Relaxed structures: In2O3

One point defect at a time was put into In2O3: O vacancy; In vacancy. The perfect cell has 30 atoms. Its lattice was held, and the atoms relaxed.

A neutral O vacancy in In2O3 (R-3c), 30-atom cell, relaxed in PBE (Quantum ESPRESSO):
{"group": "C2", "cell": {"a": 9.637, "b": 5.564, "c": 14.72, "beta": 90.0}, "sites": [["In", "4c", 0.0031, 0.6688, 0.6073], ["In", "4c", 0.0079, 0.6742, 0.8884], ["In", "4c", 0.1491, 0.17, 0.0501], ["In", "4c", 0.1616, 0.1685, 0.2714], ["In", "4c", 0.1677, 0.1686, 0.5598], ["In", "4c", 0.1744, 0.1694, 0.7739], ["O", "2b", 0, 0.9657, 0.5], ["O", "4c", 0.0105, 0.0214, 0.1675], ["O", "4c", 0.0227, 0.3183, 0.6676], ["O", "4c", 0.1462, 0.7878, 0.0011], ["O", "4c", 0.1482, 0.5198, 0.4997], ["O", "4c", 0.1588, 0.4623, 0.1641], ["O", "4c", 0.171, 0.8704, 0.6679], ["O", "4c", 0.1809, 0.8178, 0.3325], ["O", "4c", 0.1941, 0.5148, 0.8379]]}

A neutral In vacancy in In2O3 (R-3c), 30-atom cell, spin-polarized, relaxed in PBE (Quantum ESPRESSO):
29
Lattice="-2.7821 4.8187 0 2.7821 4.8187 0 0 0 -14.7203" pbc="T T T"
In 0 3.212 -14.344
O 0.817 4.996 -13.483
O -1.646 6.432 -13.483
O 0.829 7.847 -13.483
In 0 0 -12.661
In 0 6.425 -11.936
O -1.134 4.823 -11.065
O 1.954 6.243 -11.065
O -0.82 8.208 -11.065
In 0 3.212 -10.236
In 0 0 -9.508
O 0.816 1.785 -8.647
O -1.644 3.219 -8.647
O 0.828 4.633 -8.647
In 0 6.425 -7.809
In 0 3.212 -7.08
O -0.574 5.028 -6.165
O 1.497 6.627 -6.165
O -0.923 7.62 -6.165
In 0 6.425 -4.544
O 1.024 4.873 -3.513
O -1.856 6.314 -3.513
O 0.832 8.088 -3.513
In 0 3.212 -2.72
In 0 0 -2.211
O -0.805 1.754 -1.168
O 1.666 3.245 -1.168
O -0.861 4.639 -1.168
In 0 6.425 -0.374
